Relaxed structures: VSnS4

Biaxial strain was applied to VSnS4 in the (100) plane. Positive strain is tensile. Indices refer to the conventional cell of the ordered crystal (P2/m). On the hexagonal axes of the simpler crystal in which V and Sn aren't told apart, (100) is of the type {0001}. The atoms and the rest of the lattice relaxed, so that the only stress is the imposed one.

VSnS4 (P2/m), -1.5% biaxial strain in the (100) plane, spin-polarized, not the ground state, relaxed in PBE+D3(BJ):
{"group": "P2/m", "cell": {"a": 5.503, "b": 3.386, "c": 6.181, "beta": 90.64}, "sites": [["S", "2m", 0.2536, 0, 0.3525], ["S", "2n", 0.2645, 0.5, 0.8058], ["Sn", "1a", 0, 0, 0], ["V", "1f", 0, 0.5, 0.5]]}

VSnS4 (P2/m), -0.75% biaxial strain in the (100) plane, spin-polarized, not the ground state, relaxed in PBE+D3(BJ):
{"group": "P2/m", "cell": {"a": 5.458, "b": 3.412, "c": 6.228, "beta": 90.63}, "sites": [["S", "2m", 0.2538, 0, 0.3526], ["S", "2n", 0.2643, 0.5, 0.8053], ["Sn", "1a", 0, 0, 0], ["V", "1f", 0, 0.5, 0.5]]}

VSnS4 (P2/m), +0.75% biaxial strain in the (100) plane, spin-polarized, not the ground state, relaxed in PBE+D3(BJ):
{"group": "P2/m", "cell": {"a": 5.378, "b": 3.464, "c": 6.322, "beta": 90.65}, "sites": [["S", "2m", 0.2535, 0, 0.3528], ["S", "2n", 0.2636, 0.5, 0.8042], ["Sn", "1a", 0, 0, 0], ["V", "1f", 0, 0.5, 0.5]]}

VSnS4 (P2/m), +1.5% biaxial strain in the (100) plane, spin-polarized, not the ground state, relaxed in PBE+D3(BJ):
{"group": "P2/m", "cell": {"a": 5.341, "b": 3.489, "c": 6.369, "beta": 90.63}, "sites": [["S", "2m", 0.2532, 0, 0.3528], ["S", "2n", 0.2631, 0.5, 0.8035], ["Sn", "1a", 0, 0, 0], ["V", "1f", 0, 0.5, 0.5]]}

VSnS4 (P2/m), +1.5% biaxial strain in the (100) plane, other dimensions held, spin-polarized, not the ground state, relaxed in PBE+D3(BJ):
{"group": "P2/m", "cell": {"a": 5.416, "b": 3.489, "c": 6.369, "beta": 90.73}, "sites": [["S", "2m", 0.2504, 0, 0.3531], ["S", "2n", 0.26, 0.5, 0.804], ["Sn", "1a", 0, 0, 0], ["V", "1f", 0, 0.5, 0.5]]}
